Relaxed structures: RbCdIrBr4Cl2

Biaxial strain was applied to RbCdIrBr4Cl2 in the (100) plane. Positive strain is tensile. Indices refer to the conventional cell of the ordered crystal (C2). The atoms and the rest of the lattice relaxed, so that the only stress is the imposed one.

RbCdIrBr4Cl2 (C2), relaxed in r2SCAN (our DFT code):
{"group": "C2", "cell": {"a": 6.669, "b": 11.85, "c": 7.52, "beta": 93.53}, "sites": [["Br", "4c", 0.1187, 0.5127, 0.299], ["Br", "4c", 0.1394, 0.8087, 0.3002], ["Cd", "2b", 0, 0.3307, 0.5], ["Cl", "4c", 0.191, 0.1699, 0.3302], ["Ir", "2b", 0, 0.6639, 0.5], ["Rb", "2a", 0, 0.0227, 0]]}

RbCdIrBr4Cl2 (C2), relaxed in optB88-vdW (CP2K):
{"group": "C2", "cell": {"a": 6.715, "b": 12.093, "c": 7.261, "beta": 94.0}, "sites": [["Br", "4c", 0.112, 0.5136, 0.2857], ["Br", "4c", 0.1361, 0.8066, 0.2877], ["Cd", "2b", 0, 0.3332, 0.5], ["Cl", "4c", 0.1884, 0.1704, 0.3255], ["Ir", "2b", 0, 0.6637, 0.5], ["Rb", "2a", 0, 0.0218, 0]]}

RbCdIrBr4Cl2 (C2), +1.2% biaxial strain in the (100) plane, relaxed in r2SCAN (our DFT code):
{"group": "C2", "cell": {"a": 6.6, "b": 11.994, "c": 7.611, "beta": 94.66}, "sites": [["Br", "4c", 0.1154, 0.5136, 0.3015], ["Br", "4c", 0.1341, 0.8074, 0.3021], ["Cd", "2b", 0, 0.3325, 0.5], ["Cl", "4c", 0.1841, 0.1703, 0.3316], ["Ir", "2b", 0, 0.6635, 0.5], ["Rb", "2a", 0, 0.0213, 0]]}

RbCdIrBr4Cl2 (C2), +1.2% biaxial strain in the (100) plane, relaxed in PBEsol (our DFT code):
{"group": "C2", "cell": {"a": 6.564, "b": 11.923, "c": 7.508, "beta": 94.64}, "sites": [["Br", "4c", 0.1146, 0.5141, 0.3013], ["Br", "4c", 0.1346, 0.8068, 0.3024], ["Cd", "2b", 0, 0.3327, 0.5], ["Cl", "4c", 0.1854, 0.1702, 0.3315], ["Ir", "2b", 0, 0.6635, 0.5], ["Rb", "2a", 0, 0.0215, 0]]}

RbCdIrBr4Cl2 (C2), +1.2% biaxial strain in the (100) plane, relaxed in optB88-vdW (CP2K):
{"group": "C2", "cell": {"a": 6.623, "b": 12.239, "c": 7.346, "beta": 95.39}, "sites": [["Br", "4c", 0.1083, 0.5147, 0.2881], ["Br", "4c", 0.129, 0.8053, 0.2893], ["Cd", "2b", 0, 0.3354, 0.5], ["Cl", "4c", 0.1795, 0.1707, 0.3269], ["Ir", "2b", 0, 0.6633, 0.5], ["Rb", "2a", 0, 0.0201, 0]]}

RbCdIrBr4Cl2 (C2), +2.4% biaxial strain in the (100) plane, relaxed in r2SCAN (our DFT code):
{"group": "C2", "cell": {"a": 6.535, "b": 12.136, "c": 7.703, "beta": 96.17}, "sites": [["Br", "4c", 0.1101, 0.5146, 0.3036], ["Br", "4c", 0.1272, 0.8061, 0.3039], ["Cd", "2b", 0, 0.3342, 0.5], ["Cl", "4c", 0.1759, 0.1706, 0.333], ["Ir", "2b", 0, 0.6631, 0.5], ["Rb", "2a", 0, 0.0199, 0]]}

RbCdIrBr4Cl2 (C2), +2.4% biaxial strain in the (100) plane, relaxed in PBEsol (our DFT code):
{"group": "C2", "cell": {"a": 6.497, "b": 12.064, "c": 7.599, "beta": 96.19}, "sites": [["Br", "4c", 0.1093, 0.515, 0.3034], ["Br", "4c", 0.1275, 0.8055, 0.3041], ["Cd", "2b", 0, 0.3346, 0.5], ["Cl", "4c", 0.1769, 0.1705, 0.3329], ["Ir", "2b", 0, 0.663, 0.5], ["Rb", "2a", 0, 0.0204, 0]]}

RbCdIrBr4Cl2 (C2), +2.4% biaxial strain in the (100) plane, relaxed in optB88-vdW (CP2K):
{"group": "C2", "cell": {"a": 6.537, "b": 12.384, "c": 7.437, "beta": 97.02}, "sites": [["Br", "4c", 0.1037, 0.5157, 0.2903], ["Br", "4c", 0.121, 0.804, 0.2908], ["Cd", "2b", 0, 0.3375, 0.5], ["Cl", "4c", 0.1699, 0.171, 0.3281], ["Ir", "2b", 0, 0.6628, 0.5], ["Rb", "2a", 0, 0.0184, 0]]}

RbCdIrBr4Cl2 (C2), +3.6% biaxial strain in the (100) plane, relaxed in r2SCAN (our DFT code):
{"group": "C2", "cell": {"a": 6.469, "b": 12.278, "c": 7.799, "beta": 99.55}, "sites": [["Br", "4c", 0.0965, 0.5155, 0.3041], ["Br", "4c", 0.1123, 0.805, 0.305], ["Cd", "2b", 0, 0.3364, 0.5], ["Cl", "4c", 0.1608, 0.1711, 0.334], ["Ir", "2b", 0, 0.6628, 0.5], ["Rb", "2a", 0, 0.0177, 0]]}

RbCdIrBr4Cl2 (C2), +3.6% biaxial strain in the (100) plane, relaxed in PBEsol (our DFT code):
{"group": "C2", "cell": {"a": 6.434, "b": 12.206, "c": 7.7, "beta": 100.38}, "sites": [["Br", "4c", 0.092, 0.5161, 0.3034], ["Br", "4c", 0.1092, 0.8043, 0.3047], ["Cd", "2b", 0, 0.3371, 0.5], ["Cl", "4c", 0.1588, 0.1711, 0.334], ["Ir", "2b", 0, 0.6627, 0.5], ["Rb", "2a", 0, 0.0173, 0]]}

RbCdIrBr4Cl2 (C2), +3.6% biaxial strain in the (100) plane, relaxed in optB88-vdW (CP2K):
{"group": "C2", "cell": {"a": 6.456, "b": 12.529, "c": 7.525, "beta": 99.19}, "sites": [["Br", "4c", 0.0963, 0.5166, 0.2919], ["Br", "4c", 0.1103, 0.8027, 0.2919], ["Cd", "2b", 0, 0.3394, 0.5], ["Cl", "4c", 0.1583, 0.1713, 0.3289], ["Ir", "2b", 0, 0.6624, 0.5], ["Rb", "2a", 0, 0.0169, 0]]}

RbCdIrBr4Cl2 (C2), +3.6% biaxial strain in the (100) plane, other dimensions held, relaxed in r2SCAN (our DFT code):
{"group": "C2", "cell": {"a": 6.668, "b": 12.278, "c": 7.791, "beta": 93.71}, "sites": [["Br", "4c", 0.119, 0.5145, 0.3097], ["Br", "4c", 0.1396, 0.805, 0.3091], ["Cd", "2b", 0, 0.3318, 0.5], ["Cl", "4c", 0.1897, 0.1709, 0.335], ["Ir", "2b", 0, 0.6631, 0.5], ["Rb", "2a", 0, 0.0244, 0]]}

RbCdIrBr4Cl2 (C2), +3.6% biaxial strain in the (100) plane, other dimensions held, relaxed in PBEsol (our DFT code):
{"group": "C2", "cell": {"a": 6.635, "b": 12.206, "c": 7.686, "beta": 93.67}, "sites": [["Br", "4c", 0.1184, 0.5148, 0.3097], ["Br", "4c", 0.14, 0.8042, 0.3096], ["Cd", "2b", 0, 0.332, 0.5], ["Cl", "4c", 0.1912, 0.1706, 0.3351], ["Ir", "2b", 0, 0.663, 0.5], ["Rb", "2a", 0, 0.0256, 0]]}

RbCdIrBr4Cl2 (C2), +3.6% biaxial strain in the (100) plane, other dimensions held, relaxed in optB88-vdW (CP2K):
{"group": "C2", "cell": {"a": 6.714, "b": 12.529, "c": 7.519, "beta": 94.15}, "sites": [["Br", "4c", 0.1133, 0.5157, 0.2972], ["Br", "4c", 0.1353, 0.8037, 0.297], ["Cd", "2b", 0, 0.3341, 0.5], ["Cl", "4c", 0.1868, 0.1708, 0.3302], ["Ir", "2b", 0, 0.6632, 0.5], ["Rb", "2a", 0, 0.0224, 0]]}
